Relaxed structures: Cu3N

In Cu3N, one Cu atom in 24 was replaced by Sn or Sb. All runs used one cell of 32 atoms, in which the atoms and the lattice relaxed.

Cu3N (Pm-3m), relaxed in r2SCAN+SOC (our DFT code):
{"group": "Pm-3m", "cell": {"a": 3.789}, "sites": [["Cu", "3c", 0, 0.5, 0.5], ["N", "1b", 0.5, 0.5, 0.5]]}

Sn substituting for Cu in Cu3N (Pm-3m), 1 in 24, relaxed in r2SCAN (our DFT code):
{"group": "Amm2", "cell": {"a": 7.662, "b": 10.799, "c": 10.626}, "sites": [["Cu", "2a", 0, 0, 0.2615], ["Cu", "2b", 0.5, 0, 0.2596], ["Cu", "2b", 0.5, 0, 0.7565], ["Cu", "4d", 0, 0.2428, 0.0106], ["Cu", "4e", 0.5, 0.2417, 0.0064], ["Cu", "8f", 0.2428, 0.1201, 0.8817], ["Cu", "8f", 0.2519, 0.1211, 0.1321], ["Cu", "8f", 0.2556, 0.131, 0.3806], ["Cu", "8f", 0.2562, 0.1311, 0.6379], ["N", "4c", 0.2519, 0, 0.26], ["N", "4c", 0.2576, 0, 0.7559], ["N", "8f", 0.2522, 0.2442, 0.0074], ["Sn", "2a", 0, 0, 0.5296]]}

Sn substituting for Cu in Cu3N (Pm-3m), 1 in 24, relaxed in PBEsol (our DFT code):
{"group": "Amm2", "cell": {"a": 7.605, "b": 10.754, "c": 10.55}, "sites": [["Cu", "2a", 0, 0, 0.2622], ["Cu", "2b", 0.5, 0, 0.26], ["Cu", "2b", 0.5, 0, 0.7561], ["Cu", "4d", 0, 0.2423, 0.0107], ["Cu", "4e", 0.5, 0.2406, 0.0056], ["Cu", "8f", 0.2429, 0.1194, 0.8814], ["Cu", "8f", 0.2514, 0.1206, 0.1321], ["Cu", "8f", 0.2554, 0.1313, 0.3807], ["Cu", "8f", 0.2597, 0.133, 0.6381], ["N", "4c", 0.2516, 0, 0.2609], ["N", "4c", 0.2559, 0, 0.7544], ["N", "8f", 0.2518, 0.2437, 0.0069], ["Sn", "2a", 0, 0, 0.5337]]}

Sn substituting for Cu in Cu3N (Pm-3m), 1 in 24, relaxed in GAM (VASP):
{"group": "Amm2", "cell": {"a": 8.006, "b": 11.207, "c": 10.967}, "sites": [["Cu", "2a", 0, 0, 0.272], ["Cu", "2b", 0.5, 0, 0.2617], ["Cu", "2b", 0.5, 0, 0.7514], ["Cu", "4d", 0, 0.2489, 0.5071], ["Cu", "4e", 0.5, 0.2429, 0.0055], ["Cu", "8f", 0.2416, 0.1248, 0.3868], ["Cu", "8f", 0.2454, 0.1198, 0.8798], ["Cu", "8f", 0.2492, 0.1226, 0.1334], ["Cu", "8f", 0.2553, 0.1294, 0.6342], ["N", "4c", 0.2542, 0, 0.2585], ["N", "4c", 0.2628, 0, 0.7544], ["N", "8f", 0.2539, 0.2419, 0.0061], ["Sn", "2a", 0, 0, 0.5341]]}

Sn substituting for Cu in Cu3N (Pm-3m), 1 in 24, relaxed in r2SCAN+SOC (our DFT code):
{"group": "Amm2", "cell": {"a": 7.662, "b": 10.798, "c": 10.629}, "sites": [["Cu", "2a", 0, 0, 0.2615], ["Cu", "2b", 0.5, 0, 0.2597], ["Cu", "2b", 0.5, 0, 0.7563], ["Cu", "4d", 0, 0.243, 0.0108], ["Cu", "4e", 0.5, 0.2419, 0.0066], ["Cu", "8f", 0.2428, 0.1201, 0.8817], ["Cu", "8f", 0.2521, 0.1211, 0.1321], ["Cu", "8f", 0.2557, 0.131, 0.6378], ["Cu", "8f", 0.2557, 0.131, 0.3806], ["N", "4c", 0.252, 0, 0.26], ["N", "4c", 0.2578, 0, 0.756], ["N", "8f", 0.2521, 0.2443, 0.0074], ["Sn", "2a", 0, 0, 0.529]]}

Sb substituting for Cu in Cu3N (Pm-3m), 1 in 24, relaxed in r2SCAN (our DFT code):
32
Lattice="7.6889 -0.0008 0.0004 -0.0008 7.5843 -0.0374 0.0004 -0.0374 7.5843" pbc="T T T"
Cu 7.675 5.666 1.745
N 1.986 1.829 1.834
N 5.676 1.828 1.834
Cu 1.911 3.723 1.769
Cu 5.752 3.722 1.77
N 1.933 5.669 1.79
Cu 3.831 5.666 1.783
N 5.728 5.667 1.79
Cu 1.868 7.558 1.793
Cu 5.793 7.556 1.793
Cu 3.831 1.855 1.864
Sb 7.675 3.62 3.628
Cu 1.91 1.763 3.729
Cu 5.752 1.763 3.729
Cu 1.952 5.685 3.703
Cu 5.71 5.684 3.704
N 1.939 5.615 5.622
Cu 3.831 5.61 5.618
N 5.725 5.615 5.622
Cu 7.676 5.585 5.593
Cu 1.93 7.494 5.643
Cu 5.732 7.494 5.643
Cu 7.676 1.737 5.673
N 1.933 1.783 5.674
Cu 3.831 1.778 5.671
N 5.729 1.783 5.674
Cu 1.952 3.697 5.691
Cu 5.711 3.696 5.691
Cu 1.93 5.638 7.501
Cu 5.732 5.637 7.501
Cu 1.869 1.785 7.563
Cu 5.794 1.784 7.563

Sb substituting for Cu in Cu3N (Pm-3m), 1 in 24, relaxed in PBEsol (our DFT code):
32
Lattice="7.6339 0.0006 0.0009 0.0005 7.5359 -0.045 0.0009 -0.045 7.536" pbc="T T T"
Cu 1.916 3.708 1.745
Cu 5.693 3.709 1.745
Cu 7.621 5.626 1.727
N 1.96 1.824 1.831
N 5.648 1.826 1.831
N 1.919 5.635 1.772
Cu 3.804 5.641 1.756
N 5.689 5.637 1.772
Cu 1.846 7.512 1.773
Cu 5.763 7.514 1.774
Cu 3.804 1.846 1.853
Sb 7.62 3.578 3.585
Cu 1.914 1.736 3.714
Cu 5.693 1.738 3.715
Cu 1.941 5.647 3.671
Cu 5.67 5.648 3.671
Cu 7.623 5.533 5.541
Cu 7.622 1.723 5.632
N 1.919 1.766 5.642
Cu 3.804 1.757 5.649
N 5.689 1.767 5.642
N 1.923 5.567 5.573
Cu 3.806 5.568 5.577
N 5.69 5.567 5.574
Cu 1.904 7.437 5.601
Cu 5.707 7.437 5.601
Cu 1.939 3.665 5.653
Cu 5.671 3.665 5.652
Cu 1.905 5.594 7.443
Cu 5.706 5.595 7.444
Cu 1.846 1.766 7.519
Cu 5.763 1.766 7.519

Sb substituting for Cu in Cu3N (Pm-3m), 1 in 24, relaxed in r2SCAN+SOC (our DFT code):
32
Lattice="7.6862 -0.001 0.0002 -0.001 7.5851 -0.0373 0.0002 -0.0373 7.585" pbc="T T T"
Cu 7.672 5.666 1.745
N 1.984 1.829 1.835
N 5.675 1.828 1.835
Cu 1.912 3.724 1.768
Cu 5.747 3.723 1.768
N 1.931 5.669 1.789
Cu 3.829 5.67 1.78
N 5.726 5.668 1.789
Cu 1.865 7.558 1.791
Cu 5.794 7.557 1.791
Cu 3.829 1.853 1.861
Sb 7.672 3.623 3.63
Cu 1.912 1.761 3.73
Cu 5.747 1.761 3.73
Cu 1.955 5.687 3.703
Cu 5.703 5.686 3.703
N 1.936 5.615 5.621
Cu 3.83 5.614 5.62
N 5.724 5.614 5.621
Cu 7.673 5.588 5.595
Cu 1.928 7.494 5.644
Cu 5.731 7.494 5.644
Cu 7.673 1.738 5.674
N 1.932 1.783 5.675
Cu 3.83 1.774 5.676
N 5.727 1.782 5.675
Cu 1.956 3.697 5.693
Cu 5.704 3.696 5.693
Cu 1.928 5.637 7.5
Cu 5.731 5.637 7.5
Cu 1.865 1.785 7.565
Cu 5.795 1.784 7.564

Sb substituting for Cu in Cu3N (Pm-3m), 1 in 24, relaxed in HSE06 (our DFT code):
32
Lattice="7.7731 0.0029 -0.0002 0.0028 7.6334 -0.0464 -0.0002 -0.0464 7.6327" pbc="T T T"
Cu 1.947 3.751 1.786
Cu 5.803 3.754 1.785
N 1.953 5.706 1.788
Cu 3.876 5.728 1.766
N 5.798 5.709 1.789
Cu 7.762 5.706 1.764
Cu 1.914 7.61 1.791
Cu 5.84 7.614 1.793
N 2.02 1.85 1.857
Cu 3.875 1.861 1.864
N 5.73 1.854 1.857
Sb 7.762 3.627 3.632
Cu 1.957 5.706 3.715
Cu 5.792 5.708 3.715
Cu 1.946 1.777 3.757
Cu 5.804 1.781 3.757
N 1.959 5.638 5.643
N 5.788 5.64 5.644
Cu 7.76 5.616 5.616
N 1.952 1.784 5.712
Cu 3.874 1.763 5.731
N 5.797 1.785 5.712
Cu 7.761 1.758 5.706
Cu 1.958 3.71 5.708
Cu 5.79 3.711 5.708
Cu 3.874 5.652 5.659
Cu 1.952 7.532 5.671
Cu 5.797 7.533 5.67
Cu 1.952 5.668 7.536
Cu 5.796 5.672 7.537
Cu 1.915 1.784 7.616
Cu 5.834 1.785 7.616
